Relaxed structures: Ag4Al5

Films of Ag4Al5 were cut with (001), (010) or (100) faces. Each has the bulk's composition, and bare surfaces. Indices refer to the conventional cell of the ordered crystal (P-1). On the cubic axes of the simpler crystal in which Al and Ag aren't told apart, (001) is of the type {111}, (010) is of the type {751} and (100) is of the type {421}. The in-plane lattice was held at the bulk's, and all atoms relaxed.

The (001) surface of Ag4Al5 (P-1), 13.5 Å film, relaxed in r2SCAN:
18
Lattice="4.9649 -0.0029 0 -2.3976 4.374 0 0 0 24.329" pbc="T T F"
Al 0.81 4.312 6.425
Ag 0.763 1.393 6.504
Ag 3.264 2.863 6.495
Al 2.397 1.4 8.73
Al -0.046 2.89 8.729
Al 2.401 4.315 8.729
Ag -0.925 4.306 10.949
Ag 3.991 1.381 10.982
Al 1.536 2.845 11.055
Al 0.586 1.268 13.274
Ag 3.095 2.729 13.347
Ag 0.649 4.18 13.38
Al 2.168 1.223 15.6
Al -0.275 2.712 15.599
Al 2.288 4.169 15.6
Ag 3.822 1.247 17.834
Ag 1.359 2.719 17.825
Al -1.086 4.174 17.904

The (001) surface of Ag4Al5 (P-1), 13.5 Å film, relaxed in PBEsol:
18
Lattice="4.9622 0 0 -2.3937 4.3537 0 0 0 24.329" pbc="T T F"
Al 0.812 4.294 6.436
Ag 3.262 2.85 6.548
Ag 0.761 1.39 6.554
Al 2.394 1.396 8.756
Al -0.045 2.881 8.756
Al 2.402 4.305 8.753
Ag 3.992 1.389 10.986
Ag -0.918 4.296 10.96
Al 1.55 2.856 11.08
Al 0.573 1.24 13.249
Ag 3.093 2.706 13.343
Ag 0.647 4.154 13.369
Al 2.168 1.215 15.573
Al -0.271 2.7 15.573
Al 2.289 4.144 15.576
Ag 3.824 1.246 17.781
Ag 1.362 2.706 17.775
Al -1.083 4.156 17.893

The (010) surface of Ag4Al5 (P-1), 8.5 Å film, relaxed in r2SCAN:
18
Lattice="7.3239 0.0164 0 -1.6114 4.6961 0 0 0 20.9671" pbc="T T F"
Ag 1.42 4.187 6.699
Al 0.488 0.222 6.977
Al 5.192 0.946 7.407
Ag 2.516 1.869 7.897
Al -0.052 2.611 8.254
Ag 4.752 3.38 8.695
Al 2.172 4.165 9.385
Al 1.134 0.275 9.805
Ag 5.887 1.114 10.199
Ag 3.186 1.85 10.768
Al 0.615 2.673 11.162
Al 5.289 3.496 11.582
Ag 2.709 4.28 12.272
Al 1.801 0.337 12.714
Ag 6.557 1.096 13.07
Al 3.881 2.018 13.56
Al 1.261 2.726 13.99
Ag 6.041 3.473 14.269

The (010) surface of Ag4Al5 (P-1), 8.5 Å film, relaxed in PBEsol:
18
Lattice="7.2742 -0.0001 0 -1.6111 4.6933 0 0 0 20.9671" pbc="T T F"
Ag 1.422 4.163 6.756
Al 0.504 0.214 6.962
Al 5.15 0.946 7.413
Ag 2.506 1.851 7.921
Al -0.048 2.594 8.267
Ag 4.723 3.373 8.697
Al 2.181 4.133 9.419
Al 1.134 0.274 9.794
Ag 5.843 1.108 10.195
Ag 3.162 1.832 10.773
Al 0.597 2.666 11.173
Al 5.213 3.5 11.548
Ag 2.67 4.261 12.27
Al 1.778 0.346 12.7
Ag 6.499 1.088 13.046
Al 3.855 1.994 13.554
Al 1.227 2.727 14.005
Ag 5.971 3.47 14.211

The (100) surface of Ag4Al5 (P-1), 8.1 Å film, relaxed in r2SCAN:
18
Lattice="4.988 -0.0069 0 -0.0687 7.3236 0 0 0 20.6903" pbc="T T F"
Ag 0.543 1.51 6.788
Al 4.746 6.209 7.183
Al 4.033 3.578 7.55
Ag 3.096 0.909 7.773
Al 2.262 5.678 8.167
Ag 1.664 3.151 8.771
Al 0.856 0.486 9.277
Al 0.057 5.133 9.785
Ag 4.276 2.566 10.274
Ag 3.356 7.147 10.417
Al 2.587 4.586 10.905
Al 1.857 1.909 11.413
Ag 0.98 6.568 11.92
Al 0.382 4.041 12.523
Ag 4.605 1.48 12.918
Al 3.599 6.134 13.141
Al 2.886 3.503 13.507
Ag 2.169 0.886 13.903

The (100) surface of Ag4Al5 (P-1), 8.1 Å film, relaxed in PBEsol:
18
Lattice="4.9683 -0.0004 0 -0.059 7.274 0 0 0 20.6903" pbc="T T F"
Ag 0.59 1.463 6.809
Al 4.749 6.161 7.157
Al 4.057 3.507 7.556
Ag 3.116 0.897 7.806
Al 2.271 5.637 8.151
Ag 1.683 3.13 8.78
Al 0.84 0.49 9.279
Al 0.067 5.093 9.779
Ag 4.267 2.556 10.263
Ag 3.347 7.101 10.428
Al 2.58 4.564 10.911
Al 1.865 1.893 11.411
Ag 0.963 6.527 11.91
Al 0.375 4.02 12.54
Ag 4.557 1.485 12.884
Al 3.557 6.15 13.135
Al 2.866 3.495 13.534
Ag 2.115 0.92 13.881
